Relaxed structures: AmSb

In AmSb, one Sb atom in 14 was replaced by Ga, Cd or Pb. All runs used one cell of 28 atoms, in which the atoms and the lattice relaxed.

AmSb (R-3m), spin-polarized, relaxed in PBEsol:
{"group": "R-3m", "cell": {"a": 4.383, "c": 10.846}, "sites": [["Am", "3a", 0, 0, 0], ["Sb", "3b", 0, 0, 0.5]]}

AmSb (R-3m), spin-polarized, relaxed in LDA:
{"group": "R-3m", "cell": {"a": 4.331, "c": 10.69}, "sites": [["Am", "3a", 0, 0, 0], ["Sb", "3b", 0, 0, 0.5]]}

Ga substituting for Sb in AmSb (R-3m), 1 in 14, spin-polarized, relaxed in PBEsol:
{"group": "R-3", "cell": {"a": 11.631, "c": 21.468}, "sites": [["Am", "6c", 0, 0, 0.2498], ["Am", "18f", 0.0472, 0.238, 0.4166], ["Am", "18f", 0.0474, 0.2385, 0.9166], ["Ga", "3a", 0, 0, 0], ["Sb", "3b", 0, 0, 0.5], ["Sb", "18f", 0.0472, 0.2376, 0.1662], ["Sb", "18f", 0.0477, 0.2385, 0.6667]]}

Ga substituting for Sb in AmSb (R-3m), 1 in 14, spin-polarized, relaxed in LDA:
{"group": "R-3", "cell": {"a": 11.487, "c": 21.148}, "sites": [["Am", "6c", 0, 0, 0.2497], ["Am", "18f", 0.0467, 0.2371, 0.917], ["Am", "18f", 0.0475, 0.2382, 0.4166], ["Ga", "3a", 0, 0, 0], ["Sb", "3b", 0, 0, 0.5], ["Sb", "18f", 0.0465, 0.2378, 0.1665], ["Sb", "18f", 0.0478, 0.2383, 0.6668]]}

Cd substituting for Sb in AmSb (R-3m), 1 in 14, spin-polarized, relaxed in PBEsol:
{"group": "R-3", "cell": {"a": 11.71, "c": 21.529}, "sites": [["Am", "6c", 0, 0, 0.2499], ["Am", "18f", 0.0457, 0.2376, 0.4171], ["Am", "18f", 0.0536, 0.252, 0.9144], ["Cd", "3a", 0, 0, 0], ["Sb", "3b", 0, 0, 0.5], ["Sb", "18f", 0.0448, 0.237, 0.6661], ["Sb", "18f", 0.0528, 0.2353, 0.1637]]}

Cd substituting for Sb in AmSb (R-3m), 1 in 14, spin-polarized, relaxed in LDA:
{"group": "R-3", "cell": {"a": 11.559, "c": 21.202}, "sites": [["Am", "6c", 0, 0, 0.2499], ["Am", "18f", 0.046, 0.2377, 0.417], ["Am", "18f", 0.0524, 0.2494, 0.9149], ["Cd", "3a", 0, 0, 0], ["Sb", "3b", 0, 0, 0.5], ["Sb", "18f", 0.0453, 0.2371, 0.6662], ["Sb", "18f", 0.0518, 0.2357, 0.1642]]}

Pb substituting for Sb in AmSb (R-3m), 1 in 14, spin-polarized, relaxed in PBEsol:
{"group": "R-3", "cell": {"a": 11.651, "c": 21.613}, "sites": [["Am", "6c", 0, 0, 0.25], ["Am", "18f", 0.0463, 0.2375, 0.4166], ["Am", "18f", 0.0503, 0.2451, 0.9152], ["Pb", "3a", 0, 0, 0], ["Sb", "3b", 0, 0, 0.5], ["Sb", "18f", 0.0465, 0.2379, 0.6665], ["Sb", "18f", 0.05, 0.2372, 0.1655]]}

Pb substituting for Sb in AmSb (R-3m), 1 in 14, spin-polarized, relaxed in LDA:
{"group": "R-3", "cell": {"a": 11.507, "c": 21.301}, "sites": [["Am", "6c", 0, 0, 0.25], ["Am", "18f", 0.0464, 0.2376, 0.4166], ["Am", "18f", 0.0499, 0.2442, 0.9153], ["Pb", "3a", 0, 0, 0], ["Sb", "3b", 0, 0, 0.5], ["Sb", "18f", 0.0466, 0.2379, 0.6665], ["Sb", "18f", 0.0497, 0.2373, 0.1657]]}
